InBAl2Sb4 (Pmm2)

This crystal was derived from InGaAl2Sb4 (Pmm2; itself made from InAlSb2 by substitution) by replacing Ga by B.

How was it computed?
We optimised the atoms and lattice with plane-wave PBEsol in VASP, keeping the symmetry. For comparison we relaxed it with the machine-learned potential PET-OMAD-S.

Computing times, on virtual CPUs of a shared server
Method | k-points | One run
PBEsol (VASP) | 9×4×6 | 3.4 min on 1 CPU
PET-OMAD-S | n/a | under 1 s on 1 CPU
One run is the wall time to compute the 8-atom cell from scratch, at fixed geometry with those k-points, plus any analysis of its bands, orbitals and charges, which differs between methods.

The density of states is a broadened average over interpolated bands, and can be 20% or more from the value at the Fermi level itself.

Where are the atoms?
{"space_group": "Pmm2 (No. 25)", "abc_angstrom": [4.205, 8.55, 6.053], "angles": [90, 90, 90], "sites": [["Al", "2g", 0, 0.2254, 0.0029], ["B", "1c", 0.5, 0, 0.5092], ["In", "1d", 0.5, 0.5, 0.5008], ["Sb", "2h", 0.5, 0.214, 0.7369], ["Sb", "1a", 0, 0, 0.3087], ["Sb", "1b", 0, 0.5, 0.202]]}

What is known of its stability?
At 0 K, PET-OMAD-S finds no imaginary vibration in a supercell of 32 atoms. In PBEsol it is unstable against its elements.

What does the calculation predict?
Method | Formation energy (eV/atom) | Volume per atom (Å³) | Bulk modulus (GPa) | Density of states at E_F (states/eV per atom)
PBEsol | 0.119 | 27.20 | n/a | 0.04
PET-OMAD-S | 0.106 | 26.98 | 55 | n/a

It has no band gap in PBEsol.